Relaxed structures: HfTaC2

Films of HfTaC2 with (11-20) faces were cut to different thicknesses. Each has the bulk's composition, and bare surfaces. Indices refer to the conventional cell of the ordered crystal (R-3m). On the cubic axes of the simpler crystal in which Hf and Ta aren't told apart, (11-20) is of the type {110}. The in-plane lattice was held at the bulk's, and all atoms relaxed.

HfTaC2 (R-3m), relaxed in LDA (VASP):
{"group": "R-3m", "cell": {"a": 3.174, "c": 15.613}, "sites": [["C", "6c", 0, 0, 0.2471], ["Hf", "3a", 0, 0, 0], ["Ta", "3b", 0, 0, 0.5]]}

The (11-20) surface of HfTaC2 (R-3m), 4.8 Å film, relaxed in LDA (VASP):
12
Lattice="5.5174 0 0 -1.8257 5.1853 0 0 0 16.1739" pbc="T T F"
C 1.028 1.27 6.514
C 2.664 3.915 6.514
Hf -0.913 2.593 6.582
Ta 2.759 0 6.686
Hf 0 0 8.087
C 3.67 1.324 8.087
Ta 1.846 2.593 8.087
C 0.021 3.861 8.087
Ta 2.759 0 9.488
Hf -0.913 2.593 9.591
C 1.028 1.27 9.66
C 2.664 3.915 9.66

The (11-20) surface of HfTaC2 (R-3m), 6.3 Å film, relaxed in LDA (VASP):
16
Lattice="5.5174 0 0 -1.8257 5.1853 0 0 0 17.7608" pbc="T T F"
C 1.021 1.265 6.54
C 2.671 3.92 6.54
Hf -0.913 2.593 6.576
Ta 2.759 0 6.752
Ta 1.846 2.593 7.935
Hf 0 0 8.037
C 3.658 1.3 8.042
C 0.034 3.885 8.042
C 0.947 1.293 9.719
Hf -0.913 2.593 9.724
C 2.745 3.893 9.719
Ta 2.759 0 9.826
Ta 1.846 2.593 11.008
Hf 0 0 11.185
C 3.584 1.328 11.22
C 0.108 3.857 11.22

The (11-20) surface of HfTaC2 (R-3m), 7.9 Å film, relaxed in LDA (VASP):
20
Lattice="5.5174 0 0 -1.8257 5.1853 0 0 0 19.3477" pbc="T T F"
C 1.028 1.27 6.537
C 2.663 3.916 6.537
Hf -0.913 2.593 6.588
Ta 2.759 0 6.726
C 3.659 1.302 8.05
Ta 1.846 2.593 8.019
C 0.032 3.884 8.05
Hf 0 0 8.055
Ta 2.759 0 9.674
C 0.964 1.309 9.674
Hf -0.913 2.593 9.674
C 2.727 3.877 9.674
Hf 0 0 11.293
C 3.659 1.302 11.298
Ta 1.846 2.593 11.329
C 0.032 3.884 11.298
Ta 2.759 0 12.622
C 1.028 1.27 12.81
Hf -0.913 2.593 12.76
C 2.663 3.916 12.81

The (11-20) surface of HfTaC2 (R-3m), 9.5 Å film, relaxed in LDA (VASP):
24
Lattice="5.5174 0 0 -1.8257 5.1853 0 0 0 20.9347" pbc="T T F"
C 1.03 1.267 6.539
C 2.662 3.918 6.539
Hf -0.913 2.593 6.563
Ta 2.759 0 6.717
C 3.658 1.3 8.049
Ta 1.846 2.593 8.007
C 0.034 3.885 8.049
Hf 0 0 8.058
Ta 2.759 0 9.725
C 0.966 1.309 9.675
Hf -0.913 2.593 9.677
C 2.726 3.876 9.675
Ta 1.846 2.593 11.21
Hf 0 0 11.257
C 3.639 1.283 11.26
C 0.053 3.902 11.26
Ta 2.759 0 12.928
C 0.947 1.292 12.886
Hf -0.913 2.593 12.877
C 2.745 3.893 12.886
Ta 1.846 2.593 14.218
Hf 0 0 14.372
C 3.575 1.325 14.396
C 0.117 3.86 14.396
